Relaxed structures: C12H24MnN6O2S4

Hydrostatic pressure was applied to C12H24MnN6O2S4. The atoms and the lattice relaxed at each pressure.

C12H24MnN6O2S4 (P21/c), spin-polarized, relaxed in r2SCAN+D3(BJ):
{"group": "P2_1/c", "cell": {"a": 10.919, "b": 7.219, "c": 13.785, "beta": 111.18}, "sites": [["C", "4e", 0.0994, 0.1498, 0.6651], ["C", "4e", 0.2376, 0.5266, 0.8535], ["C", "4e", 0.3026, 0.0233, 0.5391], ["C", "4e", 0.3137, 0.5321, 0.6118], ["C", "4e", 0.4336, 0.1591, 0.4418], ["C", "4e", 0.4375, 0.6746, 0.9678], ["H", "4e", 0.0326, 0.7342, 0.1579], ["H", "4e", 0.0697, 0.1138, 0.8393], ["H", "4e", 0.1792, 0.0991, 0.3409], ["H", "4e", 0.1806, 0.644, 0.8631], ["H", "4e", 0.2377, 0.1429, 0.5195], ["H", "4e", 0.2487, 0.6008, 0.0441], ["H", "4e", 0.2727, 0.5493, 0.79], ["H", "4e", 0.3758, 0.2162, 0.9379], ["H", "4e", 0.3818, 0.7096, 0.4813], ["H", "4e", 0.3833, 0.0464, 0.6122], ["H", "4e", 0.4468, 0.1439, 0.3675], ["H", "4e", 0.4522, 0.6987, 0.8947], ["Mn", "2a", 0, 0, 0], ["N", "4e", 0.0413, 0.2309, 0.1099], ["N", "4e", 0.2049, 0.5652, 0.5568], ["N", "4e", 0.3534, 0.504, 0.9525], ["O", "4e", 0.0383, 0.186, 0.8857], ["S", "4e", 0.1795, 0.5138, 0.2445], ["S", "4e", 0.4648, 0.0073, 0.1848]]}

C12H24MnN6O2S4 (P21/c), spin-polarized, relaxed in rVV10:
{"group": "P2_1/c", "cell": {"a": 10.85, "b": 7.241, "c": 13.931, "beta": 111.37}, "sites": [["C", "4e", 0.0961, 0.1486, 0.6624], ["C", "4e", 0.2352, 0.5393, 0.8517], ["C", "4e", 0.2977, 0.0245, 0.5361], ["C", "4e", 0.3172, 0.5313, 0.6172], ["C", "4e", 0.4309, 0.1558, 0.4376], ["C", "4e", 0.4393, 0.6791, 0.9718], ["H", "4e", 0.0277, 0.7337, 0.1559], ["H", "4e", 0.0761, 0.1128, 0.8407], ["H", "4e", 0.1745, 0.0857, 0.335], ["H", "4e", 0.178, 0.6563, 0.8632], ["H", "4e", 0.2297, 0.1421, 0.513], ["H", "4e", 0.2449, 0.6005, 0.0437], ["H", "4e", 0.2726, 0.5672, 0.79], ["H", "4e", 0.3701, 0.2201, 0.9301], ["H", "4e", 0.3786, 0.0537, 0.6089], ["H", "4e", 0.3838, 0.7062, 0.4878], ["H", "4e", 0.4456, 0.1357, 0.3644], ["H", "4e", 0.4556, 0.71, 0.9002], ["Mn", "2a", 0, 0, 0], ["N", "4e", 0.0364, 0.2318, 0.1072], ["N", "4e", 0.2063, 0.5663, 0.5637], ["N", "4e", 0.3513, 0.5087, 0.9512], ["O", "4e", 0.0462, 0.1874, 0.8878], ["S", "4e", 0.1775, 0.5162, 0.2418], ["S", "4e", 0.4716, 0.0094, 0.1885]]}

C12H24MnN6O2S4 (P21/c), spin-polarized, relaxed in r2SCAN+rVV10:
{"group": "P2_1/c", "cell": {"a": 10.908, "b": 7.203, "c": 13.757, "beta": 111.16}, "sites": [["C", "4e", 0.1003, 0.1492, 0.6655], ["C", "4e", 0.2372, 0.5258, 0.8532], ["C", "4e", 0.3024, 0.0233, 0.5393], ["C", "4e", 0.3136, 0.532, 0.6114], ["C", "4e", 0.4336, 0.1599, 0.442], ["C", "4e", 0.4373, 0.6748, 0.9673], ["H", "4e", 0.0334, 0.7347, 0.1586], ["H", "4e", 0.0696, 0.113, 0.8392], ["H", "4e", 0.1788, 0.1004, 0.3408], ["H", "4e", 0.18, 0.6437, 0.8628], ["H", "4e", 0.2376, 0.1437, 0.52], ["H", "4e", 0.2481, 0.6011, 0.044], ["H", "4e", 0.2723, 0.5484, 0.7894], ["H", "4e", 0.3759, 0.2149, 0.9383], ["H", "4e", 0.3813, 0.7089, 0.4806], ["H", "4e", 0.3833, 0.0458, 0.6127], ["H", "4e", 0.4469, 0.1451, 0.3674], ["H", "4e", 0.452, 0.6982, 0.8939], ["Mn", "2a", 0, 0, 0], ["N", "4e", 0.0417, 0.2312, 0.1103], ["N", "4e", 0.2048, 0.5653, 0.5561], ["N", "4e", 0.3532, 0.5037, 0.9525], ["O", "4e", 0.0379, 0.1858, 0.8853], ["S", "4e", 0.1811, 0.5147, 0.245], ["S", "4e", 0.4649, 0.0074, 0.1849]]}

C12H24MnN6O2S4 (P21/c), at 2 GPa, spin-polarized, relaxed in r2SCAN+D3(BJ):
{"group": "P2_1/c", "cell": {"a": 10.663, "b": 6.809, "c": 13.459, "beta": 110.33}, "sites": [["C", "4e", 0.1057, 0.1347, 0.6662], ["C", "4e", 0.2331, 0.5094, 0.8525], ["C", "4e", 0.2989, 0.0221, 0.5419], ["C", "4e", 0.3143, 0.5202, 0.6085], ["C", "4e", 0.4334, 0.6797, 0.9609], ["C", "4e", 0.4358, 0.1754, 0.4474], ["H", "4e", 0.0547, 0.7428, 0.1757], ["H", "4e", 0.0584, 0.1015, 0.83], ["H", "4e", 0.1736, 0.6349, 0.8595], ["H", "4e", 0.1756, 0.1244, 0.3456], ["H", "4e", 0.2358, 0.1519, 0.5266], ["H", "4e", 0.2408, 0.6085, 0.0427], ["H", "4e", 0.2685, 0.5256, 0.7864], ["H", "4e", 0.3738, 0.6966, 0.4702], ["H", "4e", 0.379, 0.1923, 0.9487], ["H", "4e", 0.381, 0.0374, 0.6165], ["H", "4e", 0.4486, 0.6947, 0.8854], ["H", "4e", 0.4494, 0.1685, 0.371], ["Mn", "2a", 0, 0, 0], ["N", "4e", 0.0374, 0.2461, 0.6046], ["N", "4e", 0.2082, 0.5463, 0.5433], ["N", "4e", 0.351, 0.0024, 0.4528], ["O", "4e", 0.0188, 0.1794, 0.8722], ["S", "4e", 0.1993, 0.5179, 0.254], ["S", "4e", 0.4625, 0.0115, 0.193]]}

C12H24MnN6O2S4 (P21/c), at 2 GPa, spin-polarized, relaxed in rVV10:
{"group": "P2_1/c", "cell": {"a": 10.642, "b": 6.877, "c": 13.583, "beta": 110.89}, "sites": [["C", "4e", 0.1032, 0.1347, 0.6645], ["C", "4e", 0.2314, 0.5175, 0.8476], ["C", "4e", 0.2936, 0.0279, 0.5371], ["C", "4e", 0.3184, 0.5237, 0.6148], ["C", "4e", 0.4335, 0.6822, 0.9641], ["C", "4e", 0.435, 0.1725, 0.4428], ["H", "4e", 0.0452, 0.7416, 0.1707], ["H", "4e", 0.0681, 0.1006, 0.834], ["H", "4e", 0.1697, 0.6393, 0.856], ["H", "4e", 0.1736, 0.1171, 0.3354], ["H", "4e", 0.2279, 0.1553, 0.5172], ["H", "4e", 0.2364, 0.6027, 0.0402], ["H", "4e", 0.2695, 0.5423, 0.7838], ["H", "4e", 0.3729, 0.6967, 0.475], ["H", "4e", 0.3756, 0.0497, 0.6123], ["H", "4e", 0.3764, 0.1951, 0.9402], ["H", "4e", 0.4499, 0.16, 0.3672], ["H", "4e", 0.4504, 0.7047, 0.8899], ["Mn", "2a", 0, 0, 0], ["N", "4e", 0.0352, 0.2497, 0.6043], ["N", "4e", 0.2089, 0.5564, 0.553], ["N", "4e", 0.349, 0.0007, 0.45], ["O", "4e", 0.0315, 0.1825, 0.8773], ["S", "4e", 0.1954, 0.5236, 0.2507], ["S", "4e", 0.471, 0.0145, 0.1953]]}

C12H24MnN6O2S4 (P21/c), at 4 GPa, spin-polarized, relaxed in r2SCAN+D3(BJ):
{"group": "P2_1/c", "cell": {"a": 10.477, "b": 6.492, "c": 13.325, "beta": 109.6}, "sites": [["C", "4e", 0.0951, 0.1215, 0.6495], ["C", "4e", 0.2267, 0.5056, 0.8621], ["C", "4e", 0.3053, 0.5065, 0.0531], ["C", "4e", 0.3076, 0.505, 0.5986], ["C", "4e", 0.4311, 0.1855, 0.4562], ["C", "4e", 0.4349, 0.6875, 0.9547], ["H", "4e", 0.0425, 0.0916, 0.8171], ["H", "4e", 0.0784, 0.7452, 0.6888], ["H", "4e", 0.1636, 0.1234, 0.3679], ["H", "4e", 0.1746, 0.6493, 0.8631], ["H", "4e", 0.2295, 0.6261, 0.0406], ["H", "4e", 0.2565, 0.0075, 0.2919], ["H", "4e", 0.2612, 0.1423, 0.5572], ["H", "4e", 0.3706, 0.1828, 0.9628], ["H", "4e", 0.3775, 0.6767, 0.4611], ["H", "4e", 0.39, 0.5374, 0.1244], ["H", "4e", 0.4425, 0.1906, 0.378], ["H", "4e", 0.4465, 0.6876, 0.8765], ["Mn", "2a", 0, 0, 0], ["N", "4e", 0.02, 0.2019, 0.5739], ["N", "4e", 0.209, 0.5014, 0.5221], ["N", "4e", 0.3504, 0.5035, 0.9584], ["O", "4e", 0.0331, 0.6174, 0.6571], ["S", "4e", 0.2006, 0.0079, 0.7532], ["S", "4e", 0.4479, 0.5096, 0.6959]]}

C12H24MnN6O2S4 (P21/c), at 4 GPa, spin-polarized, relaxed in r2SCAN+rVV10:
{"group": "P2_1/c", "cell": {"a": 10.475, "b": 6.481, "c": 13.327, "beta": 109.56}, "sites": [["C", "4e", 0.0951, 0.1216, 0.6492], ["C", "4e", 0.2264, 0.5066, 0.8626], ["C", "4e", 0.3057, 0.5071, 0.0536], ["C", "4e", 0.3068, 0.5049, 0.5982], ["C", "4e", 0.4309, 0.1856, 0.4561], ["C", "4e", 0.4351, 0.6882, 0.9548], ["H", "4e", 0.0423, 0.0911, 0.8173], ["H", "4e", 0.0786, 0.7452, 0.6885], ["H", "4e", 0.1629, 0.1221, 0.3686], ["H", "4e", 0.1746, 0.6511, 0.8636], ["H", "4e", 0.2297, 0.6269, 0.0413], ["H", "4e", 0.2558, 0.0072, 0.2922], ["H", "4e", 0.2615, 0.1423, 0.5579], ["H", "4e", 0.37, 0.1825, 0.9625], ["H", "4e", 0.3777, 0.6754, 0.4613], ["H", "4e", 0.3907, 0.5381, 0.1249], ["H", "4e", 0.4421, 0.1904, 0.3778], ["H", "4e", 0.4466, 0.688, 0.8765], ["Mn", "2a", 0, 0, 0], ["N", "4e", 0.0199, 0.2012, 0.5733], ["N", "4e", 0.2087, 0.5009, 0.5213], ["N", "4e", 0.3503, 0.504, 0.9587], ["O", "4e", 0.0339, 0.6162, 0.6575], ["S", "4e", 0.2008, 0.0088, 0.7532], ["S", "4e", 0.4468, 0.51, 0.6959]]}
